Relaxed structures: Mn3Ir

In Mn3Ir, every Mn atom was replaced by Mg or Al. Each began in the structure of Mn3Ir, and the atoms and the lattice relaxed within its symmetry.

Mg3Ir (P63/mmc), relaxed in PBE:
{"group": "P6_3/mmc", "cell": {"a": 5.916, "c": 4.637}, "sites": [["Ir", "2c", "1/3", "2/3", 0.25], ["Mg", "6h", 0.1755, 0.351, 0.75]]}

Al3Ir (P63/mmc), relaxed in PBE:
{"group": "P6_3/mmc", "cell": {"a": 5.437, "c": 4.562}, "sites": [["Al", "6h", 0.1701, 0.3401, 0.75], ["Ir", "2c", "1/3", "2/3", 0.25]]}
